Sc2AlGaAs4 (P4/mmm)

Sc2AlGaAs4 was built from ScGaN2 (P4/mmm; itself made from ScN by substitution) by making a 1 + 1 superlattice of Ga and Al (001) planes, then replacing N by As.

How was it computed?
PBE: plane-wave DFT (VASP), gave the structure
PET-MAD-S 1.6: machine-learned potential, relaxed for itself

Computing times, on virtual CPUs of a shared server
Method | k-points | One run
PBE (VASP) | 10×10×4 | 4.3 min on 1 CPU
MS2 (VASP) | 10×10×4 | 10 min on 2 CPUs
PET-MAD-S 1.6 | n/a | under 1 s on 1 CPU
One run is the wall time to compute the 8-atom cell from scratch, at fixed geometry with those k-points, plus any analysis of its bands, orbitals and charges, which differs between methods.

A machine-learned potential finds that this structure, once disturbed, distorts and gains at least 21 meV per atom. The density of states is a broadened average over interpolated bands, and can be 20% or more from the value at the Fermi level itself.

Where are the atoms?
The crystal is tetragonal (P4/mmm). Its primitive cell in fractional coordinates:
a, b, c = 3.814, 3.814, 11.214 Å; α, β, γ = 90°, 90°, 90°
As 0 0 0.2385
As 0 0 0.7615
As 0.5 0.5 0
As 0.5 0.5 0.5
Sc 0.5 0.5 0.2483
Sc 0.5 0.5 0.7517
Al 0 0 0
Ga 0 0 0.5

What is known of its stability?
At 0 K, PET-MAD-S 1.6 finds it unstable, with imaginary vibration at the zone centre (down to 40i cm⁻¹).

What does the calculation predict?
Formation energy (eV/atom): PBE gives −0.665, PET-MAD-S 1.6 gives −0.790
Volume per atom (Å³): PBE gives 20.39, PET-MAD-S 1.6 gives 19.96
Bulk modulus (GPa): PET-MAD-S 1.6 gives 82
Density of states at E_F (states/eV per atom): PBE gives 0.35

It has no band gap in PBE, and the states at the Fermi level are mainly As p and Sc d.